Be4EuZn4Al4 (C2/m)

The starting structure is that of YCu4Al8 (I4/mmm), with Y replaced by Eu, the Al on one of its sites replaced by Be, and Cu replaced by Zn.

VASP relaxed the atoms and the lattice in PBE+U, with PBE PAW potentials (Be, Al, Zn, Eu), a 520 eV cutoff, Gaussian smearing of 0.1 eV, U = 6 eV on Eu f and 4×4×4 k-points along the computed cell's own vectors. The spins are collinear and spin–orbit coupling is left out, so no moment has an orbital part. An atom's moment is the part within a sphere round it, so the atoms' moments needn't add up to the cell's. In a test, a search of spin orders like the one below ended with antiparallel spins for three in four known antiferromagnets, and with parallel ones for seven in eight ferromagnets.

Computing times, on virtual CPUs of a shared Intel Xeon server
Method | k-points | Work | Runs | Total CPU time
PBE+U (VASP) | 4×4×4 | 1 cell of 26 atoms, relaxed | 20 | 37 h
A total includes any relaxation, mostly from another method's geometry, and further runs for band edges, spin states, other properties or references, whose cells and meshes can differ.

A machine-learned potential finds that the relaxed structure, once disturbed, distorts and gains about 19 meV per atom or more. The PBE+U formation energy is against the pure elements, each relaxed by the same method, and has no fitted corrections. In a test on known compounds, such values lay typically 0.05 eV per atom from measured enthalpies, and over 0.18 in one case of ten.

Net spin moment of the 26-atom cell: PBE+U gives 0.00 μB
Formation energy: PBE+U gives 0.085 eV/atom
Volume: PBE+U gives 15.46 Å³ per atom

In PBE+U the state given has antiparallel spins that cancel, and no gap or one of under 0.1 eV. Its spins started with sizes of 7 μB on Eu. The cell was doubled to hold this order. The crystal was first relaxed from a start with parallel spins, and two other patterns of signs were then tried at that geometry. The lower lay 2 meV per atom of Eu below the first state, so it was relaxed in its turn and is the one given. The first had parallel spins, with a net moment of 14.02 μB for this cell. So small a difference leaves the true order open. The relaxation kept the symmetry of the atoms and their starting spins. Any distortions of under 0.02 Å were then averaged out. The crystal started in the space group I4/mmm and ended in C2/m. That change may belong to this one state at 0 K, and need not be seen in a sample.

As the formation energy is positive, the crystal is unstable against its elements in this method.

The crystal is monoclinic (C2/m). Its 26-atom cell in JSON:
{"lattice_angstrom": [[4.2652, 4.3061, -2.6541], [-4.2652, 4.3061, 2.6541], [4.4096, -4.3061, 8.1986]], "species": ["Be", "Be", "Be", "Be", "Be", "Be", "Be", "Be", "Al", "Al", "Al", "Al", "Al", "Al", "Al", "Al", "Zn", "Zn", "Zn", "Zn", "Zn", "Zn", "Zn", "Zn", "Eu", "Eu"], "fractional": [[0.6314, 0.6314, 0.0], [0.3968, 0.8726, 0.2694], [0.6032, 0.6274, 0.2306], [0.3686, 0.3686, 0.0], [0.6314, 0.1314, 0.5], [0.3968, 0.3726, 0.7694], [0.6032, 0.1274, 0.7306], [0.3686, 0.8686, 0.5], [0.2473, 0.4973, 0.25], [0.7719, 0.3591, 0.131], [0.2281, 0.1409, 0.369], [0.7527, 0.0027, 0.25], [0.2473, 0.9973, 0.75], [0.7719, 0.8591, 0.631], [0.2281, 0.6409, 0.869], [0.7527, 0.5027, 0.75], [0.0, 0.75, 0.25], [0.5, 0.25, 0.25], [0.5, 0.0, 0.0], [0.0, 0.5, 0.0], [0.0, 0.25, 0.75], [0.5, 0.75, 0.75], [0.5, 0.5, 0.5], [0.0, 0.0, 0.5], [0.0, 0.0, 0.0], [0.0, 0.5, 0.5]]}

Spin moments in μB, in the same order of atoms:
PBE+U: 0.00 0.00 0.00 0.00 0.00 0.00 0.00 0.00 0.00 0.00 0.00 0.00 0.00 0.00 0.00 0.00 0.00 0.00 0.00 0.00 0.00 0.00 0.00 0.00 6.69 −6.69